Computed properties of Hf6Zn7 (R-3m)

The starting structure is a calculated one from the Open Quantum Materials Database.

We optimised the atoms and lattice with plane-wave r2SCAN in our DFT code, keeping the symmetry. For comparison we relaxed it with PBEsol (our DFT code) and the machine-learned potential SevenNet-0.

Computing times, on virtual CPUs of a shared AMD EPYC server
Method | k-points | One run
r2SCAN (our DFT code) | 8×8×8 | 1.7 min on 2 CPUs
r2SCAN (VASP) | 8×8×8 | not given
PBEsol (our DFT code) | 8×8×8 | 2.4 min on 1 CPU
r2SCAN+rVV10 (our DFT code) | 8×8×8 | 87 s on 2 CPUs
SevenNet-0 | n/a | under 1 s on 1 CPU
One run is the wall time to compute the 13-atom cell from scratch, at fixed geometry with those k-points, plus any analysis of its bands, orbitals and charges, which differs between methods.

The density of states is a broadened average over interpolated bands, and can be 20% or more from the value at the Fermi level itself.

data_Hf6Zn7
_symmetry_space_group_name_H-M 'R-3m'
_symmetry_Int_Tables_number 166
_cell_length_a 5.199
_cell_length_b 5.199
_cell_length_c 28.677
_cell_angle_alpha 90
_cell_angle_beta 90
_cell_angle_gamma 120
loop_
_atom_site_label
_atom_site_fract_x
_atom_site_fract_y
_atom_site_fract_z
Zn1 0 0 0
Zn2 0.3385 0.1693 0.0736
Hf1 0 0 0.1661
Hf2 0 0 0.3478
Hf3 0 0 0.4529

Formation energy (eV/atom): r2SCAN gives −0.232, PBEsol gives −0.224, SevenNet-0 gives −0.193
Volume per atom (Å³): r2SCAN gives 17.21, PBEsol gives 16.80, SevenNet-0 gives 17.41
Bulk modulus (GPa): PBEsol gives 121, SevenNet-0 gives 98
Density of states within 0.4 eV of E_F (states/eV per atom): r2SCAN gives 0.79, PBEsol gives 0.83
Shear modulus (GPa): PBEsol gives 60, SevenNet-0 gives 26
Debye temperature from elasticity (K): PBEsol gives 295, SevenNet-0 gives 197
Highest phonon at Γ (cm⁻¹): PBEsol gives 257, SevenNet-0 gives 269

It has no band gap in r2SCAN, and the states at the Fermi level are mainly Hf d.

At 0 K, PBEsol finds no imaginary vibration at the zone centre.